Na2ScRuO6 (Fm-3m)

This crystal was modelled from K2ScRuO6 (Fm-3m) by replacing K by Na.

The geometry is from PBEsol (Quantum ESPRESSO, 45 Ry cutoff) under symmetry constraints. Values from the machine-learned potential MACE-MPA-0 and LDA (VASP) follow a separate relaxation.

Computing times, on virtual CPUs of a shared Intel Xeon server
Method | k-points | One run
PBEsol (Quantum ESPRESSO) | 6×6×6 | 2.3 min on 1 CPU
LDA (VASP) | 6×6×6 | not given
r2SCAN (VASP) | 6×6×6 | not given
MS0 (VASP) | 6×6×6 | not given
MACE-MPA-0 | n/a | under 1 s on 1 CPU
PBEsol+DMFT (w2dynamics) | 12×12×12 | not given
One run is the wall time to compute the 10-atom cell from scratch, at fixed geometry with those k-points, plus any analysis of its bands, orbitals and charges, which differs between methods. DMFT's k-points and times are for primitive cells, which can have fewer atoms, and one run covers its bands and all the iterations of its loop.

A machine-learned potential finds that this structure, once disturbed, distorts and gains at least 14 meV per atom. The density of states is a broadened average over interpolated bands, and can be 20% or more from the value at the Fermi level itself.

The crystal is cubic (Fm-3m). Its primitive cell in fractional coordinates:
a, b, c = 5.529, 5.529, 5.529 Å; α, β, γ = 60°, 60°, 60°
O 0.7383 0.2617 0.2617
O 0.2617 0.7383 0.7383
O 0.2617 0.7383 0.2617
O 0.7383 0.2617 0.7383
O 0.2617 0.2617 0.7383
O 0.7383 0.7383 0.2617
Na 0.25 0.25 0.25
Na 0.75 0.75 0.75
Sc 0 0 0
Ru 0.5 0.5 0.5

At 0 K, PBEsol in the program VASP finds it unstable, with imaginary vibration at the zone centre (down to 120i cm⁻¹).

Property | Method and value
Formation energy (eV/atom) | PBEsol gives −1.793, MACE-MPA-0 gives −1.858, LDA gives −2.063
Volume per atom (Å³) | PBEsol gives 11.95, MACE-MPA-0 gives 12.53, LDA gives 11.62
Bulk modulus (GPa) | PBEsol gives 148, MACE-MPA-0 gives 124
Density of states at E_F (states/eV per atom) | PBEsol gives 0.32, LDA gives 0.30
Shear modulus (GPa) | PBEsol gives 71, MACE-MPA-0 gives 50
Debye temperature from elasticity (K) | PBEsol gives 612, MACE-MPA-0 gives 521

It has no band gap in PBEsol, and the states at the Fermi level are mainly O p and Ru d. The hybrid HSE06 in the program VASP has no result, as it failed a test of convergence. Dynamical mean-field theory (PBEsol+DMFT in w2dynamics; U = 4.8 eV and J = 0.62 eV on Ru d; a static U of 8 eV on O p) describes the paramagnet at 600 K. Such results depend on U and J, and some true Mott insulators stay metals. The paramagnet is a Fermi liquid. It has a mass enhancement of 1.2 and no large unscreened d moment.